Computed properties of LaGa2Ge2 (P-3m1)

The starting structure is a calculated one from the Alexandria database (agm002212994).

Structure relaxed by r2SCAN in our DFT code. Relaxed separately: PBEsol (our DFT code) and the machine-learned potential PET-OMat-S.

Computing times, on virtual CPUs of a shared Intel Xeon server
Method | k-points | One run
r2SCAN (our DFT code) | 10×10×6 | 71 s on 1 CPU
r2SCAN (VASP) | 10×10×6 | not given
PBEsol (our DFT code) | 10×10×6 | 51 s on 1 CPU
r2SCAN+SOC (our DFT code) | 10×10×6 | 2.7 min on 1 CPU
HSE06 (our DFT code) | 10×10×6 | 71 s on 8 CPUs
PET-OMat-S | n/a | under 1 s on 1 CPU
One run is the wall time to compute the 5-atom cell from scratch, at fixed geometry with those k-points, plus any analysis of its bands, orbitals and charges, which differs between methods.

The density of states is a broadened average over interpolated bands, and can be 20% or more from the value at the Fermi level itself.

Property | Method and value
Formation energy (eV/atom) | r2SCAN gives −0.490, PBEsol gives −0.459, PET-OMat-S gives −0.463
Volume per atom (Å³) | r2SCAN gives 22.80, PBEsol gives 22.18, PET-OMat-S gives 23.35
Bulk modulus (GPa) | PBEsol gives 70, PET-OMat-S gives 59
Density of states at E_F (states/eV per atom) | r2SCAN gives 0.35, PBEsol gives 0.39
Highest phonon at Γ (cm⁻¹) | PBEsol gives 214, PET-OMat-S gives 192

It has no band gap in r2SCAN. It has none in HSE06 either.

At 0 K, PBEsol finds no imaginary vibration at the zone centre.

The crystal is trigonal (P-3m1). Its primitive cell in POSCAR format:
LaGa2Ge2
1.0
4.3961 0 0
-2.198 3.8071 0
0 0 6.8123
Ga Ge La
2 2 1
Direct
0.3333 0.6667 0.351
0.6667 0.3333 0.649
0.3333 0.6667 0.7246
0.6667 0.3333 0.2754
0 0 0